Relaxed structures: Co3Ga2Ge2

The amount of Rh in Co3Ga2Ge2 was varied, by putting it in place of one Co atom (8-fold site) in cells of 35 and 14 atoms. In each cell the atoms and the lattice relaxed.

Co3Ga2Ge2 (Immm), relaxed in HSE06:
{"group": "Immm", "cell": {"a": 3.836, "b": 4.014, "c": 11.571}, "sites": [["Co", "2a", 0, 0, 0], ["Co", "4i", 0, 0, 0.2392], ["Ga", "4j", 0, 0.5, 0.1153], ["Ge", "4j", 0, 0.5, 0.3771]]}

Rh substituting for Co (8-fold site) in Co3Ga2Ge2 (Immm), 6.67% Rh, relaxed in PBEsol:
{"group": "C2/m", "cell": {"a": 12.388, "b": 11.55, "c": 8.795, "beta": 133.59}, "sites": [["Co", "4g", 0, 0.2408, 0], ["Co", "4i", 0.0993, 0.5, 0.3993], ["Co", "4i", 0.199, 0, 0.7996], ["Co", "8j", 0.0967, 0.2622, 0.3953], ["Co", "8j", 0.2013, 0.2387, 0.7974], ["Ga", "4h", 0, 0.1161, 0.5], ["Ga", "8j", 0.101, 0.3847, 0.9007], ["Ga", "8j", 0.2037, 0.12, 0.3073], ["Ge", "4h", 0, 0.3773, 0.5], ["Ge", "8j", 0.1023, 0.1286, 0.8987], ["Ge", "8j", 0.1986, 0.3781, 0.2983], ["Rh", "2a", 0, 0, 0]]}

Rh substituting for Co (8-fold site) in Co3Ga2Ge2 (Immm), 6.67% Rh, relaxed in r2SCAN:
{"group": "C2/m", "cell": {"a": 12.39, "b": 11.594, "c": 8.797, "beta": 133.56}, "sites": [["Co", "4g", 0, 0.2409, 0], ["Co", "4i", 0.0996, 0.5, 0.3996], ["Co", "4i", 0.1989, 0, 0.7997], ["Co", "8j", 0.0967, 0.262, 0.3952], ["Co", "8j", 0.2014, 0.239, 0.7975], ["Ga", "4h", 0, 0.1158, 0.5], ["Ga", "8j", 0.1009, 0.385, 0.9006], ["Ga", "8j", 0.2038, 0.1198, 0.3074], ["Ge", "4h", 0, 0.3772, 0.5], ["Ge", "8j", 0.1024, 0.1289, 0.8985], ["Ge", "8j", 0.1988, 0.378, 0.2985], ["Rh", "2a", 0, 0, 0]]}

Rh substituting for Co (8-fold site) in Co3Ga2Ge2 (Immm), 6.67% Rh, relaxed in HSE06:
{"group": "C2/m", "cell": {"a": 12.253, "b": 11.654, "c": 8.706, "beta": 133.29}, "sites": [["Co", "4g", 0, 0.2406, 0], ["Co", "4i", 0.0996, 0.5, 0.3989], ["Co", "4i", 0.199, 0, 0.7998], ["Co", "8j", 0.0974, 0.2613, 0.3963], ["Co", "8j", 0.2011, 0.2398, 0.798], ["Ga", "4h", 0, 0.1155, 0.5], ["Ga", "8j", 0.1004, 0.3853, 0.9005], ["Ga", "8j", 0.2041, 0.1194, 0.3077], ["Ge", "4h", 0, 0.3781, 0.5], ["Ge", "8j", 0.1023, 0.1282, 0.8982], ["Ge", "8j", 0.1989, 0.3783, 0.2981], ["Rh", "2a", 0, 0, 0]]}

Rh substituting for Co (8-fold site) in Co3Ga2Ge2 (Immm), 16.7% Rh, spin-polarized, relaxed in PBEsol:
{"group": "C2/m", "cell": {"a": 5.66, "b": 11.666, "c": 5.652, "beta": 91.84}, "sites": [["Co", "2d", 0, 0.5, 0.5], ["Co", "4g", 0, 0.2378, 0], ["Co", "4h", 0, 0.2581, 0.5], ["Ga", "8j", 0.2426, 0.3806, 0.253], ["Ge", "8j", 0.2453, 0.3722, 0.7455], ["Rh", "2a", 0, 0, 0]]}

Rh substituting for Co (8-fold site) in Co3Ga2Ge2 (Immm), 16.7% Rh, spin-polarized, relaxed in r2SCAN (doubtful):
{"group": "C2/m", "cell": {"a": 5.711, "b": 11.574, "c": 5.714, "beta": 91.57}, "sites": [["Co", "2d", 0, 0.5, 0.5], ["Co", "4g", 0, 0.2394, 0], ["Co", "4h", 0, 0.2568, 0.5], ["Ga", "8j", 0.2438, 0.3802, 0.2543], ["Ge", "8j", 0.2445, 0.3711, 0.7465], ["Rh", "2a", 0, 0, 0]]}

Rh substituting for Co (8-fold site) in Co3Ga2Ge2 (Immm), 16.7% Rh, spin-polarized, relaxed in HSE06 (doubtful):
{"group": "C2/m", "cell": {"a": 5.781, "b": 11.49, "c": 5.753, "beta": 91.56}, "sites": [["Co", "2d", 0, 0.5, 0.5], ["Co", "4g", 0, 0.2409, 0], ["Co", "4h", 0, 0.2572, 0.5], ["Ga", "8j", 0.2456, 0.379, 0.2533], ["Ge", "8j", 0.247, 0.3697, 0.7471], ["Rh", "2a", 0, 0, 0]]}
